Crystal record: TaV2S4Se2 (P3m1)

This crystal was modelled from TaMo2S4Se2 (P3m1) by replacing Mo by Hf, then replacing Hf by V.

How was it computed?
Structure relaxed by rev-vdW-DF2 in the program VASP. Also run on that structure: r2SCAN+D3(BJ) (GPAW) and r2SCAN-L (VASP).

Computing times, on virtual CPUs of a shared Intel Xeon server
Method | k-points | One run
rev-vdW-DF2 (VASP) | 10×10×2 | not given
r2SCAN+D3(BJ) (GPAW) | 10×10×2 | 9.2 min on 8 CPUs
r2SCAN-L (VASP) | 10×10×2 | not given
PBEsol+DMFT (w2dynamics) | 12×12×2 | not given
One run is the wall time to compute the 9-atom cell from scratch, at fixed geometry with those k-points, plus any analysis of its bands, orbitals and charges, which differs between methods. DMFT's k-points and times are for primitive cells, which can have fewer atoms, and one run covers its bands and all the iterations of its loop.

A machine-learned potential finds that this structure, once disturbed, distorts and gains at least 13 meV per atom. The formation energy's elemental references include the S8 molecule. r2SCAN-L is an orbital-free form of r2SCAN, which takes the density's Laplacian in place of the kinetic energy density. The density of states is a broadened average over interpolated bands, and can be 20% or more from the value at the Fermi level itself. The spins were started parallel, and another order may lie lower.

Where are the atoms?
The crystal is trigonal, P3m1 (No. 156), with a = 3.268 Å, c = 18.712 Å. Its sites are S 1a (0, 0, 0.5912), 1a (0, 0, 0.7468), 1b (1/3, 2/3, 0.2792), 1b (1/3, 2/3, 0.4347); Se 1b (1/3, 2/3, 0.0943), 1b (1/3, 2/3, 0.9072); V 1a (0, 0, 0.3568), 1b (1/3, 2/3, 0.6687); Ta 1a (0, 0, 0.0007).

What does the calculation predict?
Formation energy (eV/atom): rev-vdW-DF2 gives −0.910
Spin moment per atom (μB): rev-vdW-DF2 gives 0.17, r2SCAN+D3(BJ) gives 0.30, r2SCAN-L gives 0.28
Volume per atom (Å³): rev-vdW-DF2 gives 19.23
Density of states at E_F (states/eV per atom): rev-vdW-DF2 gives 0.68, r2SCAN+D3(BJ) gives 0.33, r2SCAN-L gives 0.43

It has no band gap in rev-vdW-DF2, and the states at the Fermi level are mainly V d and Ta d. The hybrid HSE06+D3(BJ) in the program VASP has no result, as it failed a test of convergence. Dynamical mean-field theory (PBEsol+DMFT in w2dynamics; U = 4.9 eV and J = 0.64 eV on V d; a static U of 3 eV on S p and 3 eV on Se p) describes the paramagnet at 600 K. Such results depend on U and J, and some true Mott insulators stay metals. The paramagnet is a metal whose quasiparticles are damped, so its mass enhancement is rough. It has a mass enhancement of 1.4 and no large unscreened d moment.